Relaxed structures: BN

Films of BN with (11-20) faces were cut to different thicknesses. Each has the bulk's composition, and bare surfaces. The in-plane lattice was held at the bulk's, and all atoms relaxed.

The (11-20) surface of BN (P63mc), 3.8 Å film, relaxed in PBEsol (GPAW):
12
Lattice="4.2019 0 0 0 4.3997 0 0 0 15.5425" pbc="T T F"
N 3.599 0.694 6.508
N 1.498 3.706 6.508
B 2.199 0.569 6.673
B 0.098 3.831 6.673
N 1.553 1.477 7.771
B 4.184 1.472 7.771
B 2.083 2.927 7.771
N 3.654 2.923 7.771
B 2.199 0.569 8.869
B 0.098 3.831 8.869
N 3.599 0.694 9.034
N 1.498 3.706 9.034

The (11-20) surface of BN (P63mc), 6.4 Å film, relaxed in PBEsol (GPAW):
20
Lattice="4.2019 0 0 0 4.3997 0 0 0 18.085" pbc="T T F"
N 3.598 0.684 6.536
N 1.497 3.715 6.536
B 2.2 0.572 6.708
B 0.099 3.828 6.708
N 1.561 1.48 7.74
B 4.194 1.471 7.724
B 2.093 2.928 7.724
N 3.662 2.919 7.74
B 2.105 0.729 9.042
N 3.676 0.744 9.042
B 0.004 3.671 9.042
N 1.576 3.656 9.042
N 1.561 1.48 10.345
N 3.662 2.919 10.345
B 4.194 1.471 10.361
B 2.093 2.928 10.361
B 2.2 0.572 11.377
B 0.099 3.828 11.377
N 3.598 0.684 11.549
N 1.497 3.715 11.549
